Crystal record: Eu3Y2Bi3 (P63/mcm)

The starting structure is that of Y5Sb3 (P63/mcm), with the Y on one of its sites replaced by Eu, and Sb replaced by Bi.

VASP relaxed the atoms and the lattice in PBE+U, with PBE PAW potentials (Y_sv, Eu, Bi), a 520 eV cutoff, Gaussian smearing of 0.1 eV, U = 6 eV on Eu f and 3×3×4 k-points along the computed cell's own vectors. The spins are collinear and spin–orbit coupling is left out, so no moment has an orbital part. An atom's moment is the part within a sphere round it, so the atoms' moments needn't add up to the cell's. In a test, a search of spin orders like the one below ended with antiparallel spins for three in four known antiferromagnets, and with parallel ones for seven in eight ferromagnets.

Computing times, on virtual CPUs of a shared Intel Xeon server
Method | k-points | Work | Runs | Total CPU time
PBE+U (VASP) | 3×3×4 | 1 cell of 16 atoms, relaxed | 5 | 22 h
A total includes any relaxation, mostly from another method's geometry, and further runs for band edges, spin states, other properties or references, whose cells and meshes can differ.

The PBE+U formation energy is against the pure elements, each relaxed by the same method, and has no fitted corrections. In a test on known compounds, such values lay typically 0.05 eV per atom from measured enthalpies, and over 0.18 in one case of ten. It doesn't show whether the crystal is stable against other compounds.

The crystal is hexagonal, P63/mcm (No. 193), with a = 9.509 Å, c = 6.847 Å. These and the sites are of the conventional cell, and the computed one has 16 atoms.

Element | Site | Position | Spin moment in PBE+U (μB)
Y | 4d | 1/3, 2/3, 0 | 0.29
Eu | 6g | 0, 0.2494, 1/4 | 6.83
Bi | 6g | 0, 0.6051, 1/4 | −0.06

Property | Method and value
Net spin moment of the 16-atom cell | PBE+U gives 46.71 μB
Formation energy | PBE+U gives −0.767 eV/atom
Volume | PBE+U gives 33.51 Å³ per atom

In PBE+U the state given has parallel spins, and no gap or one of under 0.1 eV. Its spins started with sizes of 7 μB on Eu. The crystal was first relaxed from a start with parallel spins, and two other patterns of signs were then tried at that geometry. The first state is the one given. The nearest other had antiparallel spins that don't cancel, with a net moment of 32.24 μB for this cell, and lay 25 meV per atom of Eu above it. An order that wasn't tried may lie lower. The relaxation kept the symmetry of the atoms and their starting spins. Any distortions of under 0.02 Å were then averaged out.